Tetragonal Cu3PtGa4 from first principles

This crystal was built from Ir3PtGa4 (P4/mmm) by replacing Ir by Cu.

Our DFT code relaxed the cell in r2SCAN, with our DFT code's soft PAW datasets, plane waves to 500 eV, Gaussian smearing of 0.1 eV. That geometry also served for the hybrid HISS+SOC (our DFT code). A copy was also relaxed with the hybrid HSE06 (our DFT code) and PBEsol (our DFT code).

Computing times, on virtual CPUs of a shared AMD EPYC server
Method | k-points | One run
r2SCAN (our DFT code) | 14×14×3 | 54 s on 1 CPU
r2SCAN (GPAW) | 14×14×3 | not given
PBEsol (our DFT code) | 14×14×3 | 38 s on 1 CPU
r2SCAN+SOC (our DFT code) | 14×14×3 | 58 s on 2 CPUs
HISS+SOC (our DFT code) | 11×11×3 | 82 s on 16 CPUs
HSE06 (our DFT code) | 11×11×3 | 27 s on 8 CPUs
One run is the wall time to compute the 8-atom cell from scratch, at fixed geometry with those k-points, plus any analysis of its bands, orbitals and charges, which differs between methods.

A machine-learned potential finds that this structure, once disturbed, distorts and gains at least 13 meV per atom. HSE06 tends to make a metal's bands too wide and its moments too large, so a GGA is often nearer to measurement. HISS+SOC tends to make a metal's bands too wide and its moments too large, so a GGA is often nearer to measurement. HISS is a doubly range-separated hybrid on PBE, with exact exchange only at middle range. The density of states is a broadened average over interpolated bands, and can be 20% or more from the value at the Fermi level itself.

The crystal is tetragonal (P4/mmm). Its primitive cell in POSCAR format:
Cu3PtGa4
1.0
2.7572 0 0
0 2.7572 0
0 0 14.5886
Ga Cu Pt
4 3 1
Direct
0.5 0.5 0.1243
0.5 0.5 0.8757
0.5 0.5 0.3687
0.5 0.5 0.6313
0 0 0
0 0 0.2487
0 0 0.7513
0 0 0.5

At 0 K, PBEsol finds it unstable against strain.

Property | r2SCAN | HSE06 | PBEsol | HISS+SOC
Formation energy (eV/atom) | −0.095 | −0.172 | −0.128 | n/a
Volume per atom (Å³) | 13.86 | 14.23 | 13.72 | n/a
Density of states at E_F (states/eV per atom) | 0.31 | 0.26 | 0.33 | 0.24
Highest phonon at Γ (cm⁻¹) | n/a | n/a | 195 | n/a

It has no band gap in r2SCAN. It has none in HISS+SOC or HSE06 either. With 18×18×4 k-points in place of 14×14×3, r2SCAN gives a density of states at E_F of 0.34 states/eV per atom. VdW-DF2 in the program VASP has no result, as its relaxation didn't settle in 14 steps.